Relaxed structures: NaHgPS4

Films of NaHgPS4 with (100) faces were cut to different thicknesses. Each has the bulk's composition, and bare surfaces. The in-plane lattice was held at the bulk's, and all atoms relaxed.

NaHgPS4 (I-4), relaxed in PBEsol:
{"group": "I-4", "cell": {"a": 6.341, "c": 9.161}, "sites": [["Hg", "2b", 0, 0, 0.5], ["Na", "2a", 0, 0, 0], ["P", "2d", 0, 0.5, 0.75], ["S", "8g", 0.1885, 0.2868, 0.6428]]}

The (100) surface of NaHgPS4 (I-4), 6.3 Å film, relaxed in PBEsol:
14
Lattice="9.161 0 0 0 6.3412 0 0 0 18.8749" pbc="T T F"
S 1.492 4.911 6.795
S 3.691 0.872 7.083
Na 4.025 3.554 7.629
P 2.325 6.264 8.16
Hg 0.556 3.228 8.291
S 0.921 1.054 9.22
S 7.602 4.441 9.165
S 5.501 2.117 9.655
S 3.021 5.071 9.71
Hg 5.136 6.283 10.584
P 6.906 3.248 10.715
Na 8.606 5.958 11.246
S 8.271 2.299 11.791
S 6.073 4.601 12.08

The (100) surface of NaHgPS4 (I-4), 9.5 Å film, relaxed in PBEsol:
21
Lattice="9.161 0 0 0 6.3412 0 0 0 22.0455" pbc="T T F"
S 3.466 1.015 6.797
S 1.124 5.096 6.756
Na 4.715 3.286 7.883
P 2.289 6.309 7.989
Hg 0.887 3.216 8.206
S 1.143 1.136 9.3
S 3.112 4.97 9.347
S 7.802 4.17 9.539
S 5.808 1.776 9.865
Hg 4.432 0 11.023
Na 8.21 0 11.023
P 6.825 3.171 11.023
S 5.808 4.565 12.181
S 7.802 2.171 12.506
S 3.112 1.371 12.699
S 1.143 5.205 12.746
Hg 0.887 3.125 13.84
P 2.289 0.033 14.057
Na 4.715 3.055 14.163
S 3.466 5.326 15.248
S 1.124 1.245 15.29

The (100) surface of NaHgPS4 (I-4), 9.5 Å film, relaxed in r2SCAN:
21
Lattice="9.1509 0 0 0 6.4073 0 0 0 22.0455" pbc="T T F"
S 1.152 5.115 6.681
S 3.438 1.042 6.773
Na 4.809 3.319 7.849
P 2.277 6.353 7.93
Hg 0.91 3.197 8.092
S 1.061 1.097 9.195
S 3.14 5.029 9.27
S 7.806 4.199 9.554
S 5.778 1.81 9.886
Hg 4.373 0 11.023
Na 8.138 0 11.023
P 6.817 3.204 11.023
S 5.778 4.597 12.16
S 7.806 2.208 12.492
S 3.14 1.379 12.776
S 1.061 5.311 12.85
Hg 0.91 3.211 13.953
P 2.277 0.055 14.116
Na 4.809 3.088 14.197
S 3.438 5.366 15.273
S 1.152 1.292 15.365

The (100) surface of NaHgPS4 (I-4), 12.7 Å film, relaxed in PBEsol:
28
Lattice="9.161 0 0 0 6.3412 0 0 0 25.2161" pbc="T T F"
S 3.343 1.475 6.853
S 1.077 5.476 7.112
Na 5.054 3.372 8.043
P 2.405 0.348 8.182
Hg 1.063 3.526 8.479
S 3.423 5.301 9.347
S 7.471 4.205 9.428
S 1.402 1.483 9.637
S 4.745 2.635 10.671
P 6.604 3.444 11.11
Hg 4.751 0.137 11.155
Na 8.831 6.052 11.295
S 7.671 2.102 12.18
S 6.287 5.029 12.443
S 1.707 4.483 12.773
S 3.09 1.068 13.036
Na 4.25 3.46 13.922
Hg 0.171 3.034 14.061
P 2.024 6.068 14.106
S 0.165 0.536 14.545
S 5.982 1.688 15.58
S 2.89 5.307 15.789
S 8.004 4.211 15.869
Hg 5.644 5.985 16.737
P 6.985 2.822 17.034
Na 0.474 6.14 17.173
S 5.657 4.036 18.104
S 7.923 1.696 18.363

The (100) surface of NaHgPS4 (I-4), 12.7 Å film, relaxed in r2SCAN:
28
Lattice="9.1509 0 0 0 6.4073 0 0 0 25.2161" pbc="T T F"
S 3.375 1.495 6.806
S 1.125 5.525 6.976
Na 5.046 3.459 7.996
P 2.398 0.355 8.09
Hg 1.071 3.556 8.329
S 3.41 5.41 9.283
S 7.44 4.298 9.41
S 1.297 1.479 9.48
S 4.755 2.663 10.62
Hg 4.795 0.173 11.112
P 6.599 3.493 11.077
Na 8.805 6.124 11.301
S 7.689 2.161 12.112
S 6.251 5.054 12.43
S 1.676 4.557 12.786
S 3.114 1.043 13.104
Na 4.229 3.486 13.915
Hg 0.219 3.031 14.104
P 2.024 6.118 14.14
S 0.18 0.541 14.596
S 5.872 1.725 15.736
S 2.864 5.313 15.806
S 7.985 4.201 15.933
Hg 5.647 6.055 16.887
P 6.974 2.849 17.126
Na 0.471 6.152 17.22
S 5.7 4.086 18.24
S 7.95 1.708 18.41

The (100) surface of NaHgPS4 (I-4), 15.9 Å film, relaxed in PBEsol:
35
Lattice="9.161 0 0 0 6.3412 0 0 0 28.3868" pbc="T T F"
S 3.448 1.534 6.876
S 1.14 5.556 7.127
Na 5.184 3.375 8.126
P 2.492 0.408 8.193
Hg 1.208 3.602 8.481
S 3.507 5.344 9.348
S 7.604 4.097 9.523
S 1.509 1.561 9.648
S 4.816 2.698 10.739
Na 8.499 0.063 10.887
P 6.637 3.502 11.228
Hg 4.537 0.107 11.365
S 7.599 2.167 12.438
S 6.337 5.156 12.465
S 0.957 5.137 12.895
S 3.036 1.328 13.02
P 2.023 0 14.193
Hg 0.205 3.171 14.193
Na 5.039 3.171 14.193
S 3.036 5.013 15.367
S 0.957 1.204 15.492
S 6.337 1.185 15.922
S 7.599 4.175 15.949
Hg 4.537 6.234 17.022
P 6.637 2.839 17.159
Na 8.499 6.278 17.5
S 4.816 3.643 17.648
S 1.509 4.78 18.739
S 7.604 2.244 18.864
S 3.507 0.997 19.039
Hg 1.208 2.739 19.906
P 2.492 5.934 20.193
Na 5.184 2.966 20.26
S 1.14 0.785 21.26
S 3.448 4.807 21.511

The (100) surface of NaHgPS4 (I-4), 15.9 Å film, relaxed in r2SCAN:
35
Lattice="9.1509 0 0 0 6.4073 0 0 0 28.3868" pbc="T T F"
S 3.464 1.564 6.793
S 1.179 5.613 6.95
Na 5.175 3.473 8.044
P 2.47 0.424 8.063
Hg 1.184 3.64 8.296
S 3.476 5.457 9.244
S 1.392 1.568 9.456
S 7.577 4.209 9.474
S 4.839 2.72 10.643
Na 8.471 0.066 10.89
P 6.633 3.554 11.163
Hg 4.532 0.131 11.289
S 7.634 2.246 12.355
S 6.291 5.186 12.42
S 0.953 5.219 12.898
S 3.053 1.332 13.037
P 2.044 0 14.193
Hg 0.336 3.204 14.193
Na 5.104 3.204 14.193
S 3.053 5.075 15.35
S 0.953 1.188 15.489
S 6.291 1.222 15.967
S 7.634 4.161 16.032
Hg 4.532 6.277 17.098
P 6.633 2.854 17.224
Na 8.471 6.341 17.497
S 4.839 3.687 17.744
S 7.577 2.199 18.913
S 1.392 4.839 18.931
S 3.476 0.95 19.143
Hg 1.184 2.768 20.091
Na 5.175 2.934 20.342
P 2.47 5.983 20.323
S 1.179 0.794 21.437
S 3.464 4.844 21.594
